Relaxed structures: PtPd

Films of PtPd were cut with (110) or (101) faces. Each has the bulk's composition, and bare surfaces. Indices refer to the conventional cell of the ordered crystal (P4/mmm). On the cubic axes of the simpler crystal in which Pd and Pt aren't told apart, (110) is of the type {100} and (101) is of the type {111}. The in-plane lattice was held at the bulk's, and all atoms relaxed.

The (110) surface of PtPd (P4/mmm), 13.6 Å film, relaxed in PBEsol (Quantum ESPRESSO):
14
Lattice="3.888 0 0 0 3.8929 0 0 0 24.6792" pbc="T T F"
Pd 1.944 0 6.447
Pt 0 1.946 6.599
Pt 0 0 8.442
Pd 1.944 1.946 8.44
Pd 1.944 0 10.396
Pt 0 1.946 10.377
Pt 0 0 12.34
Pd 1.944 1.946 12.34
Pd 1.944 0 14.283
Pt 0 1.946 14.302
Pt 0 0 16.237
Pd 1.944 1.946 16.239
Pt 0 1.946 18.08
Pd 1.944 0 18.232
